Computed properties of Cs2H4AsP (Imm2)

This crystal was built from CsH2N (P1) by replacing N by As, then replacing 50% of the As by P in an ordered pattern.

Structure relaxed by r2SCAN in our DFT code. Also run on that structure: the hybrid HSE06 (VASP). Relaxed separately: PBEsol (our DFT code).

Computing times, on virtual CPUs of a shared AMD EPYC server
Method | k-points | One run
r2SCAN (our DFT code) | 5×5×5 | 42 s on 1 CPU
PBEsol (our DFT code) | 5×5×5 | 25 s on 1 CPU
r2SCAN+D3(BJ) (our DFT code) | 5×5×5 | 17 s on 1 CPU
r2SCAN-L (VASP) | 5×5×5 | not given
DD-RSH-CAM (VASP) | 3×3×3 | not given
HSE06 (VASP) | 3×3×3 | not given
RPA@r2SCAN (VASP) | n/a | not given
One run is the wall time to compute the 8-atom cell from scratch, at fixed geometry with those k-points, plus any analysis of its bands, orbitals and charges, which differs between methods. One run of DD-RSH-CAM (VASP) leaves out the run for its permittivity. The RPA's time for a cell covers about twenty starts of its program, on the primitive cell and several k-meshes, which count as one run.

The formation energy's elemental references include orthorhombic P.

{"space_group": "Imm2 (No. 44)", "abc_angstrom": [6.193, 10.06, 5.974], "angles": [90, 90, 90], "sites": [["H", "4c", 0.1664, 0, 0.4733], ["H", "4c", 0.3238, 0, 0.9647], ["P", "2a", 0, 0, 0.6396], ["As", "2b", 0.5, 0, 0.1441], ["Cs", "4d", 0, 0.2482, 0.1329]]}

Cs has 8 H at 3.36 to 3.40 Å.

Property | Method and value
Band gap (eV) | r2SCAN gives 1.91, HSE06 gives 2.47, PBEsol gives 1.33
Formation energy (eV/atom) | r2SCAN gives −0.357, PBEsol gives −0.285
Volume per atom (Å³) | r2SCAN gives 23.26, PBEsol gives 21.45
Mean static permittivity | r2SCAN gives 9.2, PBEsol gives 9.9
Bulk modulus (GPa) | PBEsol gives 13
Harmonic-mean electron mass (m_e) | r2SCAN gives 0.992, PBEsol gives 0.876

In r2SCAN the gap is indirect; the valence edge is mainly P p and As p; the conduction edge is mainly As p, Cs d and P p. The hybrid DD-RSH-CAM in the program VASP disagrees on the band gap, giving 3.49 eV. Local-orbital LDA in the program CP2K disagrees on the harmonic-mean electron mass, giving 0.471 m_e. The cohesive energies that follow leave out zero-point motion and spin-orbit coupling. Auxiliary-field quantum Monte Carlo (AFQMC, in our DFT code with VASP) gives a cohesive energy of 2.52 ± 0.05 eV/atom at the r2SCAN geometry, while PBEsol gives 2.53, r2SCAN gives 2.47, Hartree-Fock gives 1.54 and the RPA on Hartree-Fock's orbitals gives 2.28.

At 0 K, r2SCAN finds no imaginary vibration at the zone centre. The RPA's numerical error is about 5 meV per atom in a crystal with a clear gap and 15 in one without, or at times three times that, so it doesn't resolve smaller differences. In RPA@r2SCAN (VASP), at the r2SCAN geometry, this crystal's formation energy from the elements is −0.333 eV/atom, and its energy of mixing from CsH2As and CsH2P in the Amm2 structure is 3.1 meV/atom.